Trigonal Ge3TeSSe4 from first principles

Ge3TeSSe4 was modelled from Pt3TeSSe4 (P3m1; itself made from PtSe2 by substitution) by replacing Pt by Ge.

Method
We optimised the atoms and lattice with plane-wave r2SCAN+D3(BJ) in VASP, keeping the symmetry. We then ran the hybrid HSE06+D3(BJ) (VASP) on the result. For comparison we relaxed it with rev-vdW-DF2 (VASP) and LDA (GPAW).

Computing times, on virtual CPUs of a shared AMD EPYC server
Method | k-points | One run
r2SCAN+D3(BJ) (VASP) | 10×10×2 | not given
rev-vdW-DF2 (VASP) | 10×10×2 | not given
LDA (GPAW) | 10×10×2 | 2 min on 2 CPUs
r2SCAN (VASP) | 10×10×2 | not given
HSE06+D3(BJ) (VASP) | 10×10×2 | not given
One run is the wall time to compute the 9-atom cell from scratch, at fixed geometry with those k-points, plus any analysis of its bands, orbitals and charges, which differs between methods. HSE06+D3(BJ) (VASP) takes its exact exchange from every second k-point along each axis.

The cell's proportions changed by 33% as it relaxed. The formation energy's elemental references include the S8 molecule. Optical values are for the mean permittivity over polarisations, from direct transitions, broadened by 0.1 eV or more, and lack excitons, local fields and phonons. They have a k-mesh of their own (14×14×4), which can leave them a few per cent off. Free electrons have Gaussian fillings of 0.2 eV here, and an assumed damping of 0.1 eV. In tests on known metals, the reflectance of orange or red light was typically 5 points off, but up to 30 in coloured ones such as copper and gold. In tests on known crystals, the index and extinction at 193 nm were typically 0.1 off, and at times 0.6. HSE06+D3(BJ) tends to make a metal's bands too wide and its moments too large, so a GGA is often nearer to measurement. The density of states is a broadened average over interpolated bands, and can be 20% or more from the value at the Fermi level itself.

Properties
Property | r2SCAN+D3(BJ) | HSE06+D3(BJ) | rev-vdW-DF2 | LDA
Formation energy (eV/atom) | −0.130 | n/a | −0.117 | −0.141
Volume per atom (Å³) | 23.19 | n/a | 23.08 | 21.50
Reflectance at 589 nm (%) | 30.5 | n/a | 41.0 | n/a
Refractive index at 589 nm | 2.98 | n/a | 2.95 | n/a
Extinction coefficient at 193 nm | 2.85 | n/a | 2.49 | n/a
Density of states at E_F (states/eV per atom) | 0.26 | 0.18 | 0.41 | 0.42

It has no band gap in r2SCAN+D3(BJ). It has none in HSE06+D3(BJ) either.

Structure
Trigonal, P3m1 (No. 156), with a = 3.587 Å, c = 18.738 Å
S 1c (2/3, 1/3, 0.7562)
Se 1a (0, 0, 0.2464), 1c (2/3, 1/3, 0.0779), 1c (2/3, 1/3, 0.4057), 1a (0, 0, 0.9187)
Te 1a (0, 0, 0.5848)
Ge 1b (1/3, 2/3, 0.9984), 1b (1/3, 2/3, 0.3256), 1b (1/3, 2/3, 0.6864)